Relaxed structures: Ti3VCo4

Films of Ti3VCo4 with (110) faces were cut to different thicknesses. Each has the bulk's composition, and bare surfaces. The in-plane lattice was held at the bulk's, and all atoms relaxed.

The (110) surface of Ti3VCo4 (P4/mmm), 4.1 Å film, spin-polarized, relaxed in r2SCAN (doubtful):
16
Lattice="11.7964 0 0 0 4.2004 0 0 0 15.0717" pbc="T T F"
Ti 0 2.1 6.442
Ti 2.951 2.1 6.437
Ti 8.845 2.1 6.437
V 5.898 2.1 6.496
Co 1.499 0 6.727
Co 4.503 0 6.736
Co 7.293 0 6.736
Co 10.297 0 6.727
Co 1.499 2.1 8.344
Co 4.503 2.1 8.336
Co 7.293 2.1 8.336
Co 10.297 2.1 8.344
Ti 0 0 8.63
Ti 2.951 0 8.634
V 5.898 0 8.576
Ti 8.845 0 8.634

The (110) surface of Ti3VCo4 (P4/mmm), 4.1 Å film, spin-polarized, relaxed in PBEsol:
16
Lattice="11.6222 0 0 0 4.1434 0 0 0 15.0717" pbc="T T F"
Ti 2.923 2.072 6.448
Ti 8.699 2.072 6.448
Ti 0 2.072 6.467
V 5.811 2.072 6.526
Co 1.484 0 6.758
Co 4.46 0 6.768
Co 7.163 0 6.768
Co 10.138 0 6.758
Co 1.484 2.072 8.313
Co 4.46 2.072 8.304
Co 7.163 2.072 8.304
Co 10.138 2.072 8.313
V 5.811 0 8.546
Ti 0 0 8.605
Ti 2.923 0 8.624
Ti 8.699 0 8.624

The (110) surface of Ti3VCo4 (P4/mmm), 6.2 Å film, spin-polarized, relaxed in r2SCAN (doubtful):
24
Lattice="11.7964 0 0 0 4.2004 0 0 0 17.1434" pbc="T T F"
Ti 0 2.1 6.392
Ti 2.937 2.1 6.402
Ti 8.859 2.1 6.402
V 5.898 2.1 6.535
Co 1.496 0 6.659
Co 4.502 0 6.663
Co 7.294 0 6.663
Co 10.3 0 6.659
Ti 0 0 8.572
Ti 2.969 0 8.572
V 5.898 0 8.572
Ti 8.828 0 8.572
Co 1.482 2.1 8.572
Co 4.435 2.1 8.572
Co 7.361 2.1 8.572
Co 10.314 2.1 8.572
Co 1.496 0 10.484
Co 4.502 0 10.481
Co 7.294 0 10.481
Co 10.3 0 10.484
V 5.898 2.1 10.609
Ti 2.937 2.1 10.742
Ti 8.859 2.1 10.742
Ti 0 2.1 10.751

The (110) surface of Ti3VCo4 (P4/mmm), 6.2 Å film, spin-polarized, relaxed in PBEsol:
24
Lattice="11.6222 0 0 0 4.1434 0 0 0 17.1434" pbc="T T F"
Ti 0 2.072 6.423
Ti 2.927 2.072 6.419
Ti 8.695 2.072 6.419
V 5.811 2.072 6.545
Co 1.479 0 6.707
Co 4.453 0 6.745
Co 7.169 0 6.745
Co 10.143 0 6.707
Ti 0 0 8.572
Ti 2.915 0 8.572
V 5.811 0 8.572
Ti 8.707 0 8.572
Co 1.467 2.072 8.572
Co 4.475 2.072 8.572
Co 7.147 2.072 8.572
Co 10.155 2.072 8.572
Co 1.479 0 10.437
Co 4.453 0 10.399
Co 7.169 0 10.399
Co 10.143 0 10.437
V 5.811 2.072 10.598
Ti 0 2.072 10.721
Ti 2.927 2.072 10.725
Ti 8.695 2.072 10.725

The (110) surface of Ti3VCo4 (P4/mmm), 8.3 Å film, spin-polarized, relaxed in r2SCAN (doubtful):
32
Lattice="11.7964 0 0 0 4.2004 0 0 0 19.2151" pbc="T T F"
Ti 0 2.1 6.36
Ti 2.955 2.1 6.373
Ti 8.841 2.1 6.373
Co 1.501 0 6.647
Co 10.295 0 6.647
V 5.898 2.1 6.577
Co 4.512 0 6.681
Co 7.284 0 6.681
Ti 0 0 8.535
Ti 2.975 0 8.536
Ti 8.821 0 8.536
Co 1.479 2.1 8.506
Co 4.416 2.1 8.521
Co 7.38 2.1 8.521
Co 10.318 2.1 8.506
V 5.898 0 8.646
V 5.898 2.1 10.569
Co 1.479 0 10.709
Co 4.416 0 10.694
Co 7.38 0 10.694
Co 10.318 0 10.709
Ti 0 2.1 10.68
Ti 2.975 2.1 10.679
Ti 8.821 2.1 10.679
Co 4.512 2.1 12.534
Co 7.284 2.1 12.534
V 5.898 0 12.638
Co 1.501 2.1 12.568
Co 10.295 2.1 12.568
Ti 2.955 0 12.842
Ti 8.841 0 12.842
Ti 0 0 12.855

The (110) surface of Ti3VCo4 (P4/mmm), 8.3 Å film, spin-polarized, relaxed in PBEsol:
32
Lattice="11.6222 0 0 0 4.1434 0 0 0 19.2151" pbc="T T F"
Ti 0 2.072 6.416
Ti 2.951 2.072 6.404
Ti 8.672 2.072 6.404
V 5.811 2.072 6.576
Co 1.479 0 6.717
Co 10.143 0 6.717
Co 4.457 0 6.769
Co 7.165 0 6.769
Co 1.456 2.072 8.521
Co 4.4 2.072 8.519
Co 7.222 2.072 8.519
Co 10.166 2.072 8.521
Ti 0 0 8.555
Ti 2.918 0 8.56
V 5.811 0 8.631
Ti 8.704 0 8.56
V 5.811 2.072 10.584
Co 1.456 0 10.694
Co 4.4 0 10.696
Co 7.222 0 10.696
Co 10.166 0 10.694
Ti 0 2.072 10.66
Ti 2.918 2.072 10.655
Ti 8.704 2.072 10.655
Co 4.457 2.072 12.446
Co 7.165 2.072 12.446
Co 1.479 2.072 12.498
Co 10.143 2.072 12.498
V 5.811 0 12.639
Ti 0 0 12.799
Ti 2.951 0 12.811
Ti 8.672 0 12.811

The (110) surface of Ti3VCo4 (P4/mmm), 10.4 Å film, spin-polarized, relaxed in r2SCAN (doubtful):
40
Lattice="11.7964 0 0 0 4.2004 0 0 0 21.2868" pbc="T T F"
Ti 0 2.1 6.334
Ti 2.96 2.1 6.364
Ti 8.836 2.1 6.364
Co 1.505 0 6.624
Co 10.292 0 6.624
V 5.898 2.1 6.564
Co 4.519 0 6.672
Co 7.277 0 6.672
Ti 0 0 8.503
Ti 2.978 0 8.519
Ti 8.819 0 8.519
Co 1.484 2.1 8.498
Co 4.438 2.1 8.533
Co 7.359 2.1 8.533
Co 10.312 2.1 8.498
V 5.898 0 8.633
Co 1.472 0 10.643
Co 4.423 0 10.643
Co 7.373 0 10.643
Co 10.324 0 10.643
Ti 0 2.1 10.643
Ti 2.984 2.1 10.643
V 5.898 2.1 10.643
Ti 8.813 2.1 10.643
V 5.898 0 12.654
Ti 0 0 12.784
Ti 2.978 0 12.768
Ti 8.819 0 12.768
Co 1.484 2.1 12.789
Co 4.438 2.1 12.754
Co 7.359 2.1 12.754
Co 10.312 2.1 12.789
Co 4.519 0 14.615
Co 7.277 0 14.615
Co 1.505 0 14.663
Co 10.292 0 14.663
V 5.898 2.1 14.723
Ti 2.96 2.1 14.923
Ti 8.836 2.1 14.923
Ti 0 2.1 14.953

The (110) surface of Ti3VCo4 (P4/mmm), 10.4 Å film, spin-polarized, relaxed in PBEsol:
40
Lattice="11.6222 0 0 0 4.1434 0 0 0 21.2868" pbc="T T F"
Ti 0 2.072 6.397
Ti 2.95 2.072 6.406
Ti 8.672 2.072 6.406
V 5.811 2.072 6.584
Co 1.483 0 6.71
Co 10.139 0 6.71
Co 4.472 0 6.786
Co 7.15 0 6.786
Ti 0 0 8.537
Co 1.461 2.072 8.516
Co 4.421 2.072 8.54
Co 7.201 2.072 8.54
Co 10.161 2.072 8.516
Ti 2.919 0 8.556
Ti 8.704 0 8.556
V 5.811 0 8.659
Co 1.453 0 10.643
Co 4.368 0 10.643
Co 7.255 0 10.643
Co 10.169 0 10.643
Ti 0 2.072 10.643
Ti 2.932 2.072 10.643
V 5.811 2.072 10.643
Ti 8.691 2.072 10.643
V 5.811 0 12.628
Ti 0 0 12.75
Ti 2.919 0 12.731
Ti 8.704 0 12.731
Co 4.421 2.072 12.747
Co 7.201 2.072 12.747
Co 1.461 2.072 12.77
Co 10.161 2.072 12.77
Co 4.472 0 14.501
Co 7.15 0 14.501
Co 1.483 0 14.577
Co 10.139 0 14.577
V 5.811 2.072 14.702
Ti 0 2.072 14.89
Ti 2.95 2.072 14.881
Ti 8.672 2.072 14.881
